Relaxed structures: ZnSeO3

In ZnSeO3, one Zn atom in 8 was replaced by Ca, Ag or Bi. All runs used one cell of 40 atoms, in which the atoms and the lattice relaxed.

Ca substituting for Zn in ZnSeO3 (Pnma), 1 in 8, relaxed in r2SCAN:
{"group": "P-1", "cell": {"a": 7.831, "b": 7.89, "c": 9.243, "alpha": 110.85, "beta": 110.27, "gamma": 99.54}, "sites": [["Ca", "1a", 0, 0, 0], ["O", "2i", 0.0174, 0.7007, 0.5789], ["O", "2i", 0.0495, 0.2508, 0.9159], ["O", "2i", 0.0679, 0.4903, 0.2472], ["O", "2i", 0.1214, 0.931, 0.424], ["O", "2i", 0.2054, 0.8595, 0.9162], ["O", "2i", 0.2482, 0.3192, 0.7434], ["O", "2i", 0.266, 0.188, 0.2674], ["O", "2i", 0.3248, 0.6264, 0.0805], ["O", "2i", 0.3723, 0.5638, 0.5726], ["O", "2i", 0.4252, 0.0051, 0.749], ["O", "2i", 0.4443, 0.2633, 0.0842], ["O", "2i", 0.4876, 0.8015, 0.4217], ["Se", "2i", 0.0997, 0.1353, 0.7462], ["Se", "2i", 0.1243, 0.6378, 0.7421], ["Se", "2i", 0.3845, 0.849, 0.2486], ["Se", "2i", 0.4043, 0.3759, 0.2611], ["Zn", "1c", 0, 0.5, 0], ["Zn", "1d", 0.5, 0, 0], ["Zn", "1e", 0.5, 0.5, 0], ["Zn", "2i", 0.2483, 0.2517, 0.4999], ["Zn", "2i", 0.252, 0.7512, 0.4992]]}

Ca substituting for Zn in ZnSeO3 (Pnma), 1 in 8, relaxed in PBEsol:
{"group": "P-1", "cell": {"a": 7.799, "b": 7.851, "c": 9.203, "alpha": 111.24, "beta": 110.31, "gamma": 99.12}, "sites": [["Ca", "1a", 0, 0, 0], ["O", "2i", 0.0188, 0.7004, 0.5766], ["O", "2i", 0.0488, 0.2473, 0.9157], ["O", "2i", 0.0694, 0.4897, 0.2475], ["O", "2i", 0.1232, 0.9357, 0.4265], ["O", "2i", 0.2074, 0.8615, 0.9169], ["O", "2i", 0.2483, 0.3216, 0.7436], ["O", "2i", 0.2668, 0.1861, 0.2659], ["O", "2i", 0.3199, 0.6248, 0.0794], ["O", "2i", 0.3704, 0.5596, 0.5706], ["O", "2i", 0.4238, 0.0059, 0.7492], ["O", "2i", 0.4457, 0.2673, 0.0833], ["O", "2i", 0.4853, 0.8015, 0.4234], ["Se", "2i", 0.1028, 0.1321, 0.7448], ["Se", "2i", 0.1263, 0.6349, 0.7411], ["Se", "2i", 0.3818, 0.8523, 0.2493], ["Se", "2i", 0.4021, 0.3797, 0.2619], ["Zn", "1c", 0, 0.5, 0], ["Zn", "1d", 0.5, 0, 0], ["Zn", "1e", 0.5, 0.5, 0], ["Zn", "2i", 0.2483, 0.2505, 0.499], ["Zn", "2i", 0.2516, 0.7509, 0.4988]]}

Ca substituting for Zn in ZnSeO3 (Pnma), 1 in 8, relaxed in r2SCAN+D3(BJ):
{"group": "P-1", "cell": {"a": 7.796, "b": 7.851, "c": 9.199, "alpha": 110.89, "beta": 110.32, "gamma": 99.53}, "sites": [["Ca", "1a", 0, 0, 0], ["O", "2i", 0.0184, 0.7005, 0.5782], ["O", "2i", 0.0501, 0.25, 0.9164], ["O", "2i", 0.0683, 0.4911, 0.2478], ["O", "2i", 0.1214, 0.9332, 0.4244], ["O", "2i", 0.206, 0.8599, 0.9167], ["O", "2i", 0.2492, 0.3193, 0.744], ["O", "2i", 0.2661, 0.1881, 0.267], ["O", "2i", 0.3225, 0.6265, 0.0801], ["O", "2i", 0.3719, 0.5617, 0.5722], ["O", "2i", 0.4252, 0.0044, 0.7487], ["O", "2i", 0.4446, 0.2649, 0.0835], ["O", "2i", 0.4864, 0.802, 0.4223], ["Se", "2i", 0.1011, 0.1338, 0.7466], ["Se", "2i", 0.1254, 0.6369, 0.7421], ["Se", "2i", 0.3828, 0.8504, 0.2488], ["Se", "2i", 0.4035, 0.3776, 0.2609], ["Zn", "1c", 0, 0.5, 0], ["Zn", "1d", 0.5, 0, 0], ["Zn", "1e", 0.5, 0.5, 0], ["Zn", "2i", 0.2482, 0.251, 0.4997], ["Zn", "2i", 0.2519, 0.7512, 0.4992]]}

Ca substituting for Zn in ZnSeO3 (Pnma), 1 in 8, relaxed in HSE06:
{"group": "P-1", "cell": {"a": 7.855, "b": 7.919, "c": 9.287, "alpha": 110.95, "beta": 110.27, "gamma": 99.29}, "sites": [["Ca", "1a", 0, 0, 0], ["O", "2i", 0.0173, 0.7004, 0.5811], ["O", "2i", 0.0491, 0.2504, 0.9139], ["O", "2i", 0.0658, 0.487, 0.2462], ["O", "2i", 0.1196, 0.9275, 0.4223], ["O", "2i", 0.204, 0.8581, 0.9147], ["O", "2i", 0.2449, 0.3183, 0.7428], ["O", "2i", 0.2671, 0.189, 0.2671], ["O", "2i", 0.3283, 0.6283, 0.0827], ["O", "2i", 0.3746, 0.5666, 0.5744], ["O", "2i", 0.4261, 0.0078, 0.749], ["O", "2i", 0.4441, 0.2626, 0.0867], ["O", "2i", 0.4886, 0.8012, 0.4199], ["Se", "2i", 0.0984, 0.1371, 0.7455], ["Se", "2i", 0.1234, 0.639, 0.7427], ["Se", "2i", 0.3867, 0.8479, 0.249], ["Se", "2i", 0.4047, 0.374, 0.2614], ["Zn", "1c", 0, 0.5, 0], ["Zn", "1d", 0.5, 0, 0], ["Zn", "1e", 0.5, 0.5, 0], ["Zn", "2i", 0.2486, 0.2537, 0.5], ["Zn", "2i", 0.2519, 0.7516, 0.5]]}

Ag substituting for Zn in ZnSeO3 (Pnma), 1 in 8, spin-polarized, relaxed in r2SCAN:
{"group": "P-1", "cell": {"a": 7.79, "b": 7.939, "c": 9.233, "alpha": 111.52, "beta": 110.51, "gamma": 98.94}, "sites": [["Ag", "1a", 0, 0, 0], ["O", "2i", 0.0146, 0.7011, 0.5785], ["O", "2i", 0.0548, 0.2633, 0.9181], ["O", "2i", 0.073, 0.4927, 0.2533], ["O", "2i", 0.1214, 0.9304, 0.4236], ["O", "2i", 0.1944, 0.8628, 0.9212], ["O", "2i", 0.2492, 0.3203, 0.7429], ["O", "2i", 0.2639, 0.1834, 0.2632], ["O", "2i", 0.3248, 0.6293, 0.0789], ["O", "2i", 0.3753, 0.5676, 0.5756], ["O", "2i", 0.4263, 0.0044, 0.7495], ["O", "2i", 0.446, 0.2577, 0.0804], ["O", "2i", 0.4871, 0.8024, 0.4212], ["Se", "2i", 0.1017, 0.1396, 0.7497], ["Se", "2i", 0.1182, 0.6412, 0.7435], ["Se", "2i", 0.3829, 0.8509, 0.2479], ["Se", "2i", 0.4011, 0.3702, 0.2554], ["Zn", "1c", 0, 0.5, 0], ["Zn", "1d", 0.5, 0, 0], ["Zn", "1e", 0.5, 0.5, 0], ["Zn", "2i", 0.2487, 0.2469, 0.4995], ["Zn", "2i", 0.2541, 0.7531, 0.5007]]}

Ag substituting for Zn in ZnSeO3 (Pnma), 1 in 8, spin-polarized, relaxed in PBEsol:
{"group": "P-1", "cell": {"a": 7.759, "b": 7.906, "c": 9.186, "alpha": 111.81, "beta": 110.68, "gamma": 98.58}, "sites": [["Ag", "1a", 0, 0, 0], ["O", "2i", 0.0163, 0.7007, 0.5765], ["O", "2i", 0.0546, 0.2609, 0.9195], ["O", "2i", 0.0746, 0.4927, 0.2538], ["O", "2i", 0.123, 0.9348, 0.4253], ["O", "2i", 0.1968, 0.8644, 0.9227], ["O", "2i", 0.2495, 0.3224, 0.7435], ["O", "2i", 0.2641, 0.1813, 0.2618], ["O", "2i", 0.3206, 0.6278, 0.0777], ["O", "2i", 0.374, 0.5633, 0.5741], ["O", "2i", 0.4246, 0.0046, 0.7496], ["O", "2i", 0.4466, 0.2609, 0.0787], ["O", "2i", 0.4852, 0.8026, 0.423], ["Se", "2i", 0.1048, 0.1369, 0.7498], ["Se", "2i", 0.1207, 0.6381, 0.743], ["Se", "2i", 0.3802, 0.854, 0.2484], ["Se", "2i", 0.3981, 0.3735, 0.2553], ["Zn", "1c", 0, 0.5, 0], ["Zn", "1d", 0.5, 0, 0], ["Zn", "1e", 0.5, 0.5, 0], ["Zn", "2i", 0.2487, 0.2466, 0.4991], ["Zn", "2i", 0.2534, 0.7529, 0.5006]]}

Ag substituting for Zn in ZnSeO3 (Pnma), 1 in 8, spin-polarized, relaxed in r2SCAN+D3(BJ):
{"group": "P-1", "cell": {"a": 7.755, "b": 7.899, "c": 9.182, "alpha": 111.48, "beta": 110.58, "gamma": 98.96}, "sites": [["Ag", "1a", 0, 0, 0], ["O", "2i", 0.0159, 0.7008, 0.5781], ["O", "2i", 0.0552, 0.2621, 0.9184], ["O", "2i", 0.0729, 0.4931, 0.2531], ["O", "2i", 0.1216, 0.9325, 0.4242], ["O", "2i", 0.1957, 0.8634, 0.9218], ["O", "2i", 0.2502, 0.3202, 0.7432], ["O", "2i", 0.2639, 0.1838, 0.263], ["O", "2i", 0.3223, 0.6292, 0.0784], ["O", "2i", 0.375, 0.5651, 0.5751], ["O", "2i", 0.4266, 0.0039, 0.7499], ["O", "2i", 0.4461, 0.2599, 0.0798], ["O", "2i", 0.4858, 0.8028, 0.4216], ["Se", "2i", 0.1029, 0.1379, 0.7499], ["Se", "2i", 0.1199, 0.6403, 0.7438], ["Se", "2i", 0.3809, 0.852, 0.2478], ["Se", "2i", 0.4001, 0.3724, 0.2552], ["Zn", "1c", 0, 0.5, 0], ["Zn", "1d", 0.5, 0, 0], ["Zn", "1e", 0.5, 0.5, 0], ["Zn", "2i", 0.2488, 0.2471, 0.4995], ["Zn", "2i", 0.254, 0.7531, 0.5007]]}

Ag substituting for Zn in ZnSeO3 (Pnma), 1 in 8, spin-polarized, relaxed in HSE06:
{"group": "P-1", "cell": {"a": 7.816, "b": 7.977, "c": 9.289, "alpha": 111.25, "beta": 111.22, "gamma": 98.49}, "sites": [["Ag", "1a", 0, 0, 0], ["O", "2i", 0.0026, 0.9223, 0.7395], ["O", "2i", 0.0698, 0.383, 0.5804], ["O", "2i", 0.1389, 0.3478, 0.0839], ["O", "2i", 0.1814, 0.7633, 0.2538], ["O", "2i", 0.1991, 0.0054, 0.5779], ["O", "2i", 0.2475, 0.5507, 0.9192], ["O", "2i", 0.2696, 0.9421, 0.0805], ["O", "2i", 0.3027, 0.4955, 0.422], ["O", "2i", 0.3218, 0.7419, 0.7488], ["O", "2i", 0.3638, 0.1729, 0.918], ["O", "2i", 0.4317, 0.1203, 0.4197], ["O", "2i", 0.4961, 0.4231, 0.7425], ["Se", "2i", 0.137, 0.6015, 0.7512], ["Se", "2i", 0.1463, 0.1117, 0.7452], ["Se", "2i", 0.3524, 0.3932, 0.2512], ["Se", "2i", 0.3718, 0.8991, 0.2565], ["Zn", "1c", 0, 0.5, 0], ["Zn", "1d", 0.5, 0, 0], ["Zn", "1e", 0.5, 0.5, 0], ["Zn", "2i", 0.2467, 0.7479, 0.5007], ["Zn", "2i", 0.2507, 0.2529, 0.4992]]}

Bi substituting for Zn in ZnSeO3 (Pnma), 1 in 8, spin-polarized, relaxed in r2SCAN:
{"group": "P-1", "cell": {"a": 7.871, "b": 8.118, "c": 9.174, "alpha": 111.26, "beta": 109.89, "gamma": 99.64}, "sites": [["Bi", "1a", 0, 0, 0], ["O", "2i", 0.0238, 0.7042, 0.5819], ["O", "2i", 0.0608, 0.278, 0.923], ["O", "2i", 0.0689, 0.4882, 0.2505], ["O", "2i", 0.1203, 0.9304, 0.4194], ["O", "2i", 0.2139, 0.8467, 0.9219], ["O", "2i", 0.2463, 0.3169, 0.7386], ["O", "2i", 0.2713, 0.1958, 0.2732], ["O", "2i", 0.3356, 0.6284, 0.0839], ["O", "2i", 0.3685, 0.5673, 0.5691], ["O", "2i", 0.4235, 0.0061, 0.7486], ["O", "2i", 0.4424, 0.2597, 0.0846], ["O", "2i", 0.4887, 0.8063, 0.4248], ["Se", "2i", 0.1011, 0.1412, 0.7522], ["Se", "2i", 0.1234, 0.6307, 0.7383], ["Se", "2i", 0.388, 0.8467, 0.2474], ["Se", "2i", 0.4129, 0.3798, 0.2665], ["Zn", "1c", 0, 0.5, 0], ["Zn", "1d", 0.5, 0, 0], ["Zn", "1e", 0.5, 0.5, 0], ["Zn", "2i", 0.242, 0.2405, 0.4977], ["Zn", "2i", 0.2531, 0.7569, 0.5019]]}

Bi substituting for Zn in ZnSeO3 (Pnma), 1 in 8, spin-polarized, relaxed in PBEsol:
{"group": "P-1", "cell": {"a": 7.851, "b": 8.028, "c": 9.123, "alpha": 111.34, "beta": 109.86, "gamma": 99.6}, "sites": [["Bi", "1a", 0, 0, 0], ["O", "2i", 0.0258, 0.7032, 0.5789], ["O", "2i", 0.0562, 0.2696, 0.9247], ["O", "2i", 0.0704, 0.4903, 0.2514], ["O", "2i", 0.1225, 0.9372, 0.4212], ["O", "2i", 0.2169, 0.8477, 0.9223], ["O", "2i", 0.2459, 0.3199, 0.7421], ["O", "2i", 0.2728, 0.1926, 0.2723], ["O", "2i", 0.3298, 0.6255, 0.0834], ["O", "2i", 0.3667, 0.5585, 0.5678], ["O", "2i", 0.4213, 0.006, 0.7483], ["O", "2i", 0.4429, 0.2653, 0.0833], ["O", "2i", 0.4857, 0.8053, 0.4266], ["Se", "2i", 0.1024, 0.1339, 0.751], ["Se", "2i", 0.1259, 0.6263, 0.7365], ["Se", "2i", 0.3851, 0.8494, 0.2481], ["Se", "2i", 0.4092, 0.3847, 0.2665], ["Zn", "1c", 0, 0.5, 0], ["Zn", "1d", 0.5, 0, 0], ["Zn", "1e", 0.5, 0.5, 0], ["Zn", "2i", 0.2433, 0.2439, 0.4996], ["Zn", "2i", 0.2528, 0.7559, 0.5007]]}

Bi substituting for Zn in ZnSeO3 (Pnma), 1 in 8, spin-polarized, relaxed in r2SCAN+D3(BJ):
{"group": "P-1", "cell": {"a": 7.841, "b": 8.056, "c": 9.121, "alpha": 111.14, "beta": 109.95, "gamma": 99.76}, "sites": [["Bi", "1a", 0, 0, 0], ["O", "2i", 0.0248, 0.7039, 0.5814], ["O", "2i", 0.0612, 0.2758, 0.9243], ["O", "2i", 0.0695, 0.4899, 0.251], ["O", "2i", 0.1203, 0.933, 0.4195], ["O", "2i", 0.2149, 0.8469, 0.9226], ["O", "2i", 0.2477, 0.3174, 0.7404], ["O", "2i", 0.273, 0.196, 0.2729], ["O", "2i", 0.3325, 0.6283, 0.0838], ["O", "2i", 0.3674, 0.5623, 0.5685], ["O", "2i", 0.4234, 0.0048, 0.7483], ["O", "2i", 0.4434, 0.2628, 0.0839], ["O", "2i", 0.4872, 0.8064, 0.4255], ["Se", "2i", 0.1023, 0.1383, 0.7526], ["Se", "2i", 0.1247, 0.6296, 0.7383], ["Se", "2i", 0.3861, 0.8482, 0.2477], ["Se", "2i", 0.4122, 0.3826, 0.2659], ["Zn", "1c", 0, 0.5, 0], ["Zn", "1d", 0.5, 0, 0], ["Zn", "1e", 0.5, 0.5, 0], ["Zn", "2i", 0.2428, 0.2423, 0.4984], ["Zn", "2i", 0.2527, 0.7559, 0.5009]]}
